Monoclinic Sr2YScCu4Zn4 from first principles

Sr2YScCu4Zn4 was built from SrYAu2Zn2 (P-3m1) by replacing 50% of the Y by Sc in an ordered pattern, then replacing Au by Cu.

The geometry is from r2SCAN (500 eV cutoff) under symmetry constraints. Values from the hybrid HSE06, PBEsol and the machine-learned potential PET-OMat-S follow a separate relaxation.

Computing times, on virtual CPUs of a shared AMD EPYC server
Method | k-points | One run
r2SCAN | 7×5×7 | 1.7 min on 2 CPUs
PBEsol | 7×5×7 | 1.7 min on 1 CPU
r2SCAN+rVV10+SOC | 7×5×7 | 2.9 min on 8 CPUs
HSE06 | 7×5×7 | 85 s on 12 CPUs
HISS | 7×5×7 | 88 s on 12 CPUs
PET-OMat-S | n/a | under 1 s on 1 CPU
One run is the wall time to compute the 12-atom cell from scratch, at fixed geometry with those k-points, plus any analysis of its bands, orbitals and charges, which differs between methods.

HSE06 tends to make a metal's bands too wide and its moments too large, so a GGA is often nearer to measurement. The density of states is a broadened average over interpolated bands, and can be 20% or more from the value at the Fermi level itself.

The crystal is monoclinic (C2/m). Its primitive cell in extended XYZ format, in Å:
12
Lattice="-4.3662 0 0 0 7.5629 -0.0021 2.1831 -3.7792 -7.4692" pbc="T T T"
Zn -2.183 6.252 -2.23
Zn 0 2.563 -2.293
Zn 0 -2.561 -5.178
Zn -2.183 1.313 -5.243
Sr -2.183 -3.766 -7.454
Sr -2.183 3.769 -0.017
Sc -2.183 3.783 -3.736
Y 0 0.001 -3.735
Cu -2.183 -1.297 -5.186
Cu 0 2.552 -5.135
Cu 0 5.013 -2.337
Cu -2.183 1.3 -2.284

Property | r2SCAN | HSE06 | PBEsol | PET-OMat-S
Formation energy (eV/atom) | −0.244 | −0.216 | −0.218 | −0.250
Volume per atom (Å³) | 20.56 | 21.40 | 19.91 | 20.89
Bulk modulus (GPa) | n/a | n/a | 58 | 51
Density of states within 0.4 eV of E_F (states/eV per atom) | 0.71 | 0.64 | 0.73 | n/a
Shear modulus (GPa) | n/a | n/a | 18 | 18
Debye temperature from elasticity (K) | n/a | n/a | 220 | 219
Highest phonon at Γ (cm⁻¹) | n/a | n/a | 216 | 201

It has no band gap in r2SCAN. It has none in HSE06 or HISS either.

At 0 K, PBEsol finds no imaginary vibration at the zone centre.